Crystal record: TiGaBr6 (R-3)

This crystal was modelled from TiInF6 (R-3) by replacing F by Br, then replacing In by Ga.

Method
The geometry is from r2SCAN (our DFT code, 500 eV cutoff) under symmetry constraints. Single-point runs followed with the hybrid HSE06 (our DFT code). Values from PBEsol (our DFT code) follow a separate relaxation.

Computing times, on virtual CPUs of a shared AMD EPYC server
Method | k-points | One run
r2SCAN (our DFT code) | 7×7×7 | 50 s on 1 CPU
r2SCAN (VASP) | 7×7×7 | not given
PBEsol (our DFT code) | 7×7×7 | 36 s on 1 CPU
MVS (VASP) | 7×7×7 | not given
HSE06 (our DFT code) | 6×6×6 | 42 s on 6 CPUs
HSE06 (VASP) | 6×6×6 | not given
PBEsol+DMFT (w2dynamics) | 6×6×6 | not given
One run is the wall time to compute the 8-atom cell from scratch, at fixed geometry with those k-points, plus any analysis of its bands, orbitals and charges, which differs between methods. HSE06 (VASP) takes its exact exchange from every second k-point along each axis. DMFT's k-points and times are for primitive cells, which can have fewer atoms, and one run covers its bands and all the iterations of its loop.

A machine-learned potential finds that this structure, once disturbed, distorts and gains at least 107 meV per atom. The formation energy's elemental references include the Br2 molecule. HSE06 tends to make a metal's bands too wide and its moments too large, so a GGA is often nearer to measurement. The density of states is a broadened average over interpolated bands, and can be 20% or more from the value at the Fermi level itself.

Structure
The crystal is trigonal (R-3). Its primitive cell in JSON:
{"lattice_angstrom": [[3.2567, 1.8803, 5.8658], [-3.2567, 1.8803, 5.8658], [0.0, -3.7606, 5.8658]], "species": ["Br", "Br", "Br", "Br", "Br", "Br", "Ti", "Ga"], "fractional": [[0.1008, 0.4115, 0.7405], [0.8992, 0.5885, 0.2595], [0.4115, 0.7405, 0.1008], [0.5885, 0.2595, 0.8992], [0.7405, 0.1008, 0.4115], [0.2595, 0.8992, 0.5885], [0.5, 0.5, 0.5], [0.0, 0.0, 0.0]]}

Properties
Property | r2SCAN | HSE06 | PBEsol
Formation energy (eV/atom) | −1.178 | n/a | −1.082
Volume per atom (Å³) | 26.94 | n/a | 25.95
Bulk modulus (GPa) | n/a | n/a | 26
Density of states at E_F (states/eV per atom) | 0.30 | 0.23 | 0.31
Shear modulus (GPa) | n/a | n/a | 20

It has no band gap in r2SCAN, and the states at the Fermi level are mainly Ti d and Br p. It has none in HSE06 either. Dynamical mean-field theory (PBEsol+DMFT in w2dynamics; U = 4.6 eV and J = 0.57 eV on Ti d; a static U of 3 eV on Br p) describes the paramagnet at 600 K. Such results depend on U and J, and some true Mott insulators stay metals. The paramagnet is a Fermi liquid. It has a mass enhancement of 1.4 and no large unscreened d moment.

Stability
At 0 K, PBEsol finds no imaginary vibration at the zone centre.